Crystal record: LaCu2Ga2 (I4/mmm)

LaCu2Ga2 was modelled from YAg2Si2 (I4/mmm) by replacing Si by Ga, then replacing Y by La, then replacing Ag by Cu.

How was it computed?
Structure relaxed by r2SCAN in our DFT code. Relaxed separately: the hybrid HSE06 (our DFT code), PBEsol (our DFT code) and the machine-learned potential PET-OMat-S.

Computing times, on virtual CPUs of a shared AMD EPYC server
Method | k-points | One run
r2SCAN (our DFT code) | 9×9×9 | 35 s on 1 CPU
PBEsol (our DFT code) | 9×9×9 | 26 s on 1 CPU
revTPSS (VASP) | 9×9×9 | not given
HSE06 (our DFT code) | 7×7×7 | 36 s on 4 CPUs
PET-OMat-S | n/a | under 1 s on 1 CPU
One run is the wall time to compute the 5-atom cell from scratch, at fixed geometry with those k-points, plus any analysis of its bands, orbitals and charges, which differs between methods.

HSE06 tends to make a metal's bands too wide and its moments too large, so a GGA is often nearer to measurement. The density of states is a broadened average over interpolated bands, and can be 20% or more from the value at the Fermi level itself.

What does the calculation predict?
Formation energy (eV/atom): r2SCAN gives −0.479, HSE06 gives −0.488, PBEsol gives −0.446, PET-OMat-S gives −0.439
Volume per atom (Å³): r2SCAN gives 18.40, HSE06 gives 18.74, PBEsol gives 17.90, PET-OMat-S gives 18.72
Bulk modulus (GPa): HSE06 gives 85, PET-OMat-S gives 81
Density of states at E_F (states/eV per atom): r2SCAN gives 0.55, HSE06 gives 0.42, PBEsol gives 0.59
Highest phonon at Γ (cm⁻¹): r2SCAN gives 204, HSE06 gives 209, PBEsol gives 213, PET-OMat-S gives 198

It has no band gap in r2SCAN, and the states at the Fermi level are mainly Ga p and La d. It has none in HSE06 either.

What is known of its stability?
At 0 K, r2SCAN finds no imaginary vibration at the zone centre, though PBEsol finds almost no stiffness against one strain.

Where are the atoms?
The crystal is tetragonal (I4/mmm). Its primitive cell in fractional coordinates:
a, b, c = 4.342, 4.342, 5.765 Å; α, β, γ = 112.12°, 67.88°, 90°
Ga 0.3703 0.6297 0.2595
Ga 0.6297 0.3703 0.7405
La 0 0 0
Cu 0.75 0.75 0.5
Cu 0.25 0.25 0.5